Relaxed structures: Au5Ag

One point defect at a time was put into Au5Ag: Au vacancy (site 3 of 5); H interstitial; O interstitial. The perfect cell has 36 atoms. Its lattice was held, and the atoms relaxed.

Au5Ag (Amm2), relaxed in r2SCAN:
{"group": "Amm2", "cell": {"a": 4.835, "b": 2.879, "c": 15.1}, "sites": [["Ag", "2b", 0.5, 0, 0.9985], ["Au", "2a", 0, 0, 0.2207], ["Au", "2a", 0, 0, 0.5543], ["Au", "2a", 0, 0, 0.8882], ["Au", "2b", 0.5, 0, 0.3329], ["Au", "2b", 0.5, 0, 0.6643]]}

Au5Ag (Amm2), relaxed in PBEsol:
{"group": "Amm2", "cell": {"a": 4.784, "b": 2.856, "c": 14.89}, "sites": [["Ag", "2a", 0, 0, 0.9989], ["Au", "2a", 0, 0, 0.3331], ["Au", "2a", 0, 0, 0.6648], ["Au", "2b", 0.5, 0, 0.2204], ["Au", "2b", 0.5, 0, 0.554], ["Au", "2b", 0.5, 0, 0.8878]]}

A neutral Au vacancy (site 3 of 5) in Au5Ag (Amm2), 36-atom cell, relaxed in r2SCAN:
{"group": "Imm2", "cell": {"a": 8.637, "b": 9.67, "c": 15.1}, "sites": [["Ag", "4d", 0, 0.2442, 0.3293], ["Ag", "8e", 0.1677, 0.2505, 0.8313], ["Au", "2a", 0, 0, 0.5541], ["Au", "2a", 0, 0, 0.8891], ["Au", "2b", 0, 0.5, 0.2214], ["Au", "2b", 0, 0.5, 0.5557], ["Au", "2b", 0, 0.5, 0.8858], ["Au", "4c", 0.1637, 0, 0.058], ["Au", "4c", 0.1643, 0, 0.3863], ["Au", "4c", 0.1658, 0.5, 0.0541], ["Au", "4c", 0.1662, 0.5, 0.3876], ["Au", "4c", 0.1663, 0, 0.7217], ["Au", "4c", 0.1783, 0.5, 0.7224], ["Au", "4d", 0, 0.2495, 0.9978], ["Au", "4d", 0, 0.253, 0.6664], ["Au", "8e", 0.1651, 0.2461, 0.166], ["Au", "8e", 0.1662, 0.2505, 0.497]]}

A neutral Au vacancy (site 3 of 5) in Au5Ag (Amm2), 36-atom cell, relaxed in PBEsol:
{"group": "Imm2", "cell": {"a": 8.568, "b": 9.568, "c": 14.89}, "sites": [["Ag", "4d", 0, 0.2453, 0.33], ["Ag", "8e", 0.1676, 0.2504, 0.8317], ["Au", "2a", 0, 0, 0.5536], ["Au", "2a", 0, 0, 0.8888], ["Au", "2b", 0, 0.5, 0.2212], ["Au", "2b", 0, 0.5, 0.5555], ["Au", "2b", 0, 0.5, 0.8857], ["Au", "4c", 0.1637, 0, 0.0577], ["Au", "4c", 0.164, 0, 0.3856], ["Au", "4c", 0.166, 0.5, 0.0537], ["Au", "4c", 0.1664, 0.5, 0.3877], ["Au", "4c", 0.1665, 0, 0.7214], ["Au", "4c", 0.1761, 0.5, 0.7218], ["Au", "4d", 0, 0.2497, 0.9981], ["Au", "4d", 0, 0.2523, 0.6664], ["Au", "8e", 0.1652, 0.2463, 0.1661], ["Au", "8e", 0.1664, 0.2504, 0.4975]]}

A neutral H interstitial in Au5Ag (Amm2), 36-atom cell, relaxed in r2SCAN:
37
Lattice="0 8.637 0 -9.6697 0 0 4.8349 4.3185 7.5498" pbc="T T T"
Au -7.211 1.441 0.806
Au -2.378 1.438 0.785
Au -7.242 4.319 0.843
Au -2.385 4.319 0.782
Au -7.211 7.196 0.806
Au -2.378 7.199 0.785
Au 0.031 1.445 2.441
Au -4.803 4.319 2.441
Au 0.031 7.192 2.441
Au -4.803 1.439 2.454
Au 0.024 4.319 2.454
Au -4.803 7.199 2.454
Au -7.215 2.876 3.323
Au -2.38 2.879 3.289
Au -7.215 5.761 3.323
Au -2.38 5.758 3.289
Au -7.217 8.637 3.306
Au -2.397 8.637 3.282
Au 0.118 8.637 4.942
Au -4.798 2.881 4.989
Au 0.039 2.888 4.993
Au 0.039 5.749 4.993
Au -4.798 5.756 4.989
Au -4.799 8.637 4.993
Au -2.386 4.319 5.836
Au 2.457 4.319 5.838
Au -2.42 7.135 5.83
Au 2.472 7.19 5.841
Au -2.42 10.139 5.83
Au 2.472 10.084 5.841
H -1.324 8.637 6.074
Ag -4.79 4.319 7.494
Ag 0.03 4.319 7.495
Ag -4.798 7.199 7.5
Ag 0.051 7.178 7.508
Ag -4.798 10.075 7.5
Ag 0.051 10.096 7.508

A neutral H interstitial in Au5Ag (Amm2), 36-atom cell, relaxed in PBEsol:
37
Lattice="0 8.5676 0 -9.5679 0 0 4.7839 4.2838 7.445" pbc="T T T"
Au -7.138 1.425 0.778
Au -2.354 1.425 0.764
Au -7.157 4.284 0.804
Au -2.354 4.284 0.76
Au -7.138 7.142 0.778
Au -2.354 7.143 0.764
Au -4.751 1.426 2.424
Au 0.032 1.432 2.413
Au -4.747 4.284 2.418
Au 0.032 4.284 2.419
Au -4.751 7.141 2.424
Au 0.032 7.136 2.413
Au -2.354 2.857 3.232
Au -2.354 5.71 3.232
Au -7.143 8.568 3.249
Au -2.365 8.568 3.237
Au -7.139 2.853 3.255
Au -7.139 5.715 3.255
Au -4.752 2.858 4.921
Au 0.039 2.863 4.921
Au -4.752 5.71 4.921
Au 0.039 5.704 4.921
Au -4.755 8.568 4.924
Au 0.078 8.568 4.889
Au -2.359 4.284 5.738
Au 2.429 4.284 5.74
Au -2.389 7.089 5.726
Au 2.436 7.135 5.742
Au -2.389 10.046 5.726
Au 2.436 10 5.742
H -1.283 8.568 6.226
Ag -4.743 4.284 7.392
Ag 0.032 4.284 7.392
Ag -4.749 7.14 7.395
Ag 0.055 7.119 7.408
Ag -4.749 9.996 7.395
Ag 0.055 10.017 7.408

A neutral O interstitial in Au5Ag (Amm2), 36-atom cell, relaxed in r2SCAN:
37
Lattice="0 8.637 0 -9.6697 0 0 4.8349 4.3185 7.5498" pbc="T T T"
Ag -4.809 5.797 0.014
Ag -4.684 3.025 0.085
Ag -4.684 8.569 0.085
Au -2.351 1.478 0.818
Au -7.203 4.335 0.834
Au -7.203 7.259 0.834
Au -2.347 4.383 0.851
Au -2.347 7.211 0.851
Au -7.326 1.478 1.059
Au -4.821 1.478 2.503
Au 0.013 1.478 2.543
Au 0.045 4.334 2.451
Au -4.795 4.372 2.539
Au -4.795 7.222 2.539
Au 0.045 7.26 2.451
Au -2.387 2.9 3.283
Au -7.183 5.797 3.315
Au -2.387 8.694 3.283
Au -7.234 2.951 3.433
Au -2.357 5.797 3.381
Au -7.234 8.643 3.433
Au 0.17 5.797 4.845
Au -4.849 2.898 5.031
Au -4.849 8.696 5.031
Au 0.012 2.935 5.066
Au -4.816 5.797 5.061
Au 0.012 8.659 5.066
Au -2.531 4.198 5.775
Au -2.531 7.396 5.775
Au 2.456 4.362 5.907
Au 2.456 7.232 5.907
Au -2.363 10.115 5.884
Au 2.422 10.115 5.908
O -1.227 5.797 6.699
Ag -4.792 4.359 7.545
Ag -4.792 7.235 7.545
Ag -4.768 10.115 7.526

A neutral O interstitial in Au5Ag (Amm2), 36-atom cell, relaxed in PBEsol:
37
Lattice="0 8.5676 0 -9.5679 0 0 4.7839 4.2838 7.445" pbc="T T T"
Ag -4.758 5.75 0.017
Ag -4.632 3.01 0.086
Ag -4.632 8.49 0.086
Au -2.334 1.467 0.811
Au -7.123 4.299 0.819
Au -2.32 4.349 0.842
Au -7.123 7.202 0.819
Au -2.32 7.152 0.842
Au -7.259 1.467 1.017
Au 0.048 4.298 2.417
Au 0.048 7.203 2.417
Au -4.778 1.467 2.46
Au 0.008 1.467 2.516
Au -4.739 4.338 2.512
Au -4.739 7.163 2.512
Au -2.368 2.878 3.247
Au -2.368 8.623 3.247
Au -7.105 5.75 3.262
Au -2.327 5.75 3.342
Au -7.16 2.924 3.375
Au -7.16 8.577 3.375
Au 0.171 5.75 4.781
Au -4.797 2.871 4.959
Au 0.007 2.915 4.994
Au -4.769 5.75 4.991
Au -4.797 8.63 4.959
Au 0.007 8.586 4.994
Au -2.503 4.178 5.709
Au -2.503 7.323 5.709
Au 2.43 4.325 5.819
Au 2.43 7.176 5.819
Au -2.344 10.034 5.793
Au 2.39 10.034 5.821
O -1.175 5.75 6.602
Ag -4.752 4.325 7.442
Ag -4.752 7.176 7.442
Ag -4.718 10.034 7.423
